Relaxed structures: GeHf2O6

The amount of N in GeHf2O6 was varied, by putting it in place of one O atom (next to 2 Hf) in cells of 36 and 9 atoms. In each cell the atoms and the lattice relaxed.

N substituting for O (next to 2 Hf) in GeHf2O6 (C222), 4.17% N, spin-polarized, relaxed in PBE (VASP):
36
Lattice="-6.0493 0 -6.5769 6.0405 0 -6.5687 -6.0449 -10.113 -0.0041" pbc="T T T"
Hf -4.6 -7.597 -11.069
Hf -1.515 -2.555 -11.002
O -6.057 -8.015 -9.857
N -3.029 -7.146 -9.861
O -3.029 -2.987 -9.861
O -0.01 -2.082 -9.859
Hf -7.575 -7.59 -8.709
Hf -1.458 -7.597 -8.653
Hf -4.543 -2.555 -8.721
Hf 1.507 -2.499 -8.712
O -8.062 -9.134 -7.637
O -7.087 -6.095 -7.567
O -1.01 -6.034 -7.583
O -5.06 -4.073 -7.619
O 1.016 -4.001 -7.584
O -4.033 -1.057 -7.594
O 2.013 -0.976 -7.61
O -1.982 -9.082 -7.509
Ge -6.049 -5.08 -6.577
Ge -0.004 -5.014 -6.573
Ge -3.034 -0.012 -6.597
Ge 3.026 -0.012 -6.549
O -10.117 -9.082 -5.645
O -5.011 -6.095 -5.586
O 1.001 -6.034 -5.563
O -1.025 -4.001 -5.562
O 4.024 -1.057 -5.552
O -4.037 -9.134 -5.517
O -7.039 -4.073 -5.535
O -2.022 -0.976 -5.536
Hf -4.524 -7.59 -4.445
Hf -1.516 -2.499 -4.433
O -6.042 -8.015 -3.297
O -3.025 -7.142 -3.288
O -3.025 -2.949 -3.288
O 0.001 -2.082 -3.287

N substituting for O (next to 2 Hf) in GeHf2O6 (C222), 16.7% N, spin-polarized, relaxed in PBE (VASP):
9
Lattice="3.0474 -5.092 0.0027 3.0474 5.092 0.0027 0.0058 0 6.5961" pbc="T T T"
Ge 3.047 0.024 0.003
O 4.024 -0.996 1.05
O 1.995 1.034 0.978
Hf 4.515 -2.557 2.102
O 3.05 -3.021 3.301
N 3.05 2.943 3.301
Hf 1.586 -2.557 4.499
O 2.077 -0.996 5.552
O 4.106 1.034 5.624
